Relaxed structures: KCN

In KCN at 0.5 GPa, every K atom was replaced by Li, Na, Rb or Cs. Each began in the structure of KCN, and the atoms and the lattice relaxed at 0.5 GPa within its symmetry.

KCN (Cc), at 0.5 GPa, relaxed in SOGGA (VASP):
{"group": "Cc", "cell": {"a": 7.272, "b": 4.424, "c": 8.589, "beta": 109.45}, "sites": [["C", "4a", 0.239, 0.3132, 0.7014], ["K", "4a", 0.0007, 0.1948, 0.9978], ["N", "4a", 0.2649, 0.166, 0.8214]]}

LiCN (Cc), at 0.5 GPa, relaxed in PBEsol (our DFT code):
{"group": "Cc", "cell": {"a": 5.988, "b": 3.453, "c": 8.256, "beta": 104.35}, "sites": [["C", "4a", 0.2315, 0.25, 0.7875], ["Li", "4a", 0.3192, 0.2497, 0.0514], ["N", "4a", 0.1832, 0.2503, 0.6405]]}

LiCN (Cc), at 0.5 GPa, relaxed in SOGGA (VASP):
{"group": "Cc", "cell": {"a": 5.975, "b": 3.437, "c": 8.28, "beta": 105.03}, "sites": [["C", "4a", 0.2312, 0.25, 0.7877], ["Li", "4a", 0.3184, 0.2492, 0.0515], ["N", "4a", 0.1843, 0.2509, 0.6401]]}

LiCN (Cc), at 0.5 GPa, relaxed in HSE06 (our DFT code):
{"group": "Cc", "cell": {"a": 6.066, "b": 3.499, "c": 8.233, "beta": 104.43}, "sites": [["C", "4a", 0.2312, 0.25, 0.7865], ["Li", "4a", 0.3197, 0.2498, 0.0527], ["N", "4a", 0.183, 0.2503, 0.6403]]}

LiCN (Cc), at 0.5 GPa, relaxed in vdW-DF-C09 (SIESTA):
{"group": "Cc", "cell": {"a": 5.938, "b": 3.451, "c": 8.227, "beta": 101.59}, "sites": [["C", "4a", 0.2327, 0.2499, 0.7887], ["Li", "4a", 0.3221, 0.2503, 0.0512], ["N", "4a", 0.1791, 0.2497, 0.6396]]}

NaCN (Cc), at 0.5 GPa, relaxed in PBEsol (our DFT code):
{"group": "Cc", "cell": {"a": 6.296, "b": 3.804, "c": 8.395, "beta": 108.97}, "sites": [["C", "4a", 0.2516, 0.272, 0.6945], ["N", "4a", 0.2599, 0.2252, 0.8346], ["Na", "4a", 0.493, 0.2683, 0.4915]]}

NaCN (Cc), at 0.5 GPa, relaxed in SOGGA (VASP):
{"group": "Cc", "cell": {"a": 6.291, "b": 3.808, "c": 8.385, "beta": 109.44}, "sites": [["C", "4a", 0.2536, 0.2718, 0.6944], ["N", "4a", 0.2579, 0.225, 0.8343], ["Na", "4a", 0.493, 0.2688, 0.4919]]}

NaCN (Cc), at 0.5 GPa, relaxed in r2SCAN (VASP):
{"group": "Cc", "cell": {"a": 6.306, "b": 3.778, "c": 8.368, "beta": 108.68}, "sites": [["C", "4a", 0.2487, 0.279, 0.6949], ["N", "4a", 0.2621, 0.2171, 0.835], ["Na", "4a", 0.4938, 0.275, 0.4907]]}

NaCN (Cc), at 0.5 GPa, relaxed in HSE06 (our DFT code):
{"group": "Cc", "cell": {"a": 6.371, "b": 3.858, "c": 8.406, "beta": 108.84}, "sites": [["C", "4a", 0.2552, 0.264, 0.6964], ["N", "4a", 0.2589, 0.2334, 0.8349], ["Na", "4a", 0.4904, 0.2619, 0.4892]]}

NaCN (Cc), at 0.5 GPa, relaxed in vdW-DF-C09 (SIESTA):
{"group": "Cc", "cell": {"a": 6.298, "b": 3.833, "c": 8.32, "beta": 111.66}, "sites": [["C", "4a", 0.2629, 0.2762, 0.6947], ["N", "4a", 0.249, 0.2181, 0.8323], ["Na", "4a", 0.4926, 0.2755, 0.4935]]}

RbCN (Cc), at 0.5 GPa, relaxed in SOGGA (VASP):
{"group": "Cc", "cell": {"a": 7.683, "b": 4.538, "c": 8.99, "beta": 106.98}, "sites": [["C", "4a", 0.2315, 0.3004, 0.7002], ["N", "4a", 0.2738, 0.186, 0.8235], ["Rb", "4a", 0.4992, 0.2975, 0.497]]}

CsCN (Cc), at 0.5 GPa, relaxed in SOGGA (VASP):
{"group": "Cc", "cell": {"a": 8.142, "b": 4.741, "c": 9.555, "beta": 107.54}, "sites": [["C", "4a", 0.2351, 0.275, 0.6991], ["Cs", "4a", 0.4985, 0.2761, 0.4966], ["N", "4a", 0.2709, 0.2164, 0.8249]]}

CsCN (Cc), at 0.5 GPa, relaxed in HSE06 (our DFT code):
{"group": "Cc", "cell": {"a": 8.326, "b": 4.851, "c": 9.671, "beta": 108.13}, "sites": [["C", "4a", 0.2377, 0.2754, 0.7015], ["Cs", "4a", 0.4982, 0.275, 0.4954], ["N", "4a", 0.2687, 0.2155, 0.8238]]}

CsCN (Cc), at 0.5 GPa, relaxed in rev-vdW-DF2 (CP2K):
{"group": "Cc", "cell": {"a": 8.242, "b": 4.855, "c": 9.721, "beta": 110.62}, "sites": [["C", "4a", 0.2463, 0.2775, 0.7016], ["Cs", "4a", 0.499, 0.2791, 0.4969], ["N", "4a", 0.2592, 0.208, 0.8221]]}
